Relaxed structures: TaMn2Ga

In TaMn2Ga, one Ta atom in 8 was replaced by Ti or Nb. All runs used one cell of 32 atoms, in which the atoms and the lattice relaxed.

Ti substituting for Ta in TaMn2Ga (Fm-3m), 1 in 8, spin-polarized, relaxed in r2SCAN (doubtful):
{"group": "Fm-3m", "cell": {"a": 12.288}, "sites": [["Ga", "8c", 0.25, 0.25, 0.25], ["Ga", "24e", 0, 0, 0.2496], ["Mn", "32f", 0.125, 0.125, 0.375], ["Mn", "32f", 0.125, 0.125, 0.125], ["Ta", "4b", 0, 0, 0.5], ["Ta", "24d", 0, 0.25, 0.25], ["Ti", "4a", 0, 0, 0]]}

Ti substituting for Ta in TaMn2Ga (Fm-3m), 1 in 8, spin-polarized, relaxed in PBEsol:
{"group": "Fm-3m", "cell": {"a": 11.816}, "sites": [["Ga", "8c", 0.25, 0.25, 0.25], ["Ga", "24e", 0, 0, 0.2489], ["Mn", "32f", 0.1246, 0.1246, 0.1246], ["Mn", "32f", 0.1249, 0.1249, 0.3751], ["Ta", "4b", 0, 0, 0.5], ["Ta", "24d", 0, 0.25, 0.25], ["Ti", "4a", 0, 0, 0]]}

Nb substituting for Ta in TaMn2Ga (Fm-3m), 1 in 8, spin-polarized, relaxed in r2SCAN:
{"group": "Fm-3m", "cell": {"a": 12.317}, "sites": [["Ga", "8c", 0.25, 0.25, 0.25], ["Ga", "24e", 0, 0, 0.2502], ["Mn", "32f", 0.125, 0.125, 0.375], ["Mn", "32f", 0.1253, 0.1253, 0.1253], ["Nb", "4a", 0, 0, 0], ["Ta", "4b", 0, 0, 0.5], ["Ta", "24d", 0, 0.25, 0.25]]}

Nb substituting for Ta in TaMn2Ga (Fm-3m), 1 in 8, spin-polarized, relaxed in PBEsol:
{"group": "Fm-3m", "cell": {"a": 11.831}, "sites": [["Ga", "8c", 0.25, 0.25, 0.25], ["Ga", "24e", 0, 0, 0.2501], ["Mn", "32f", 0.1249, 0.1249, 0.1249], ["Mn", "32f", 0.125, 0.125, 0.375], ["Nb", "4a", 0, 0, 0], ["Ta", "4b", 0, 0, 0.5], ["Ta", "24d", 0, 0.25, 0.25]]}
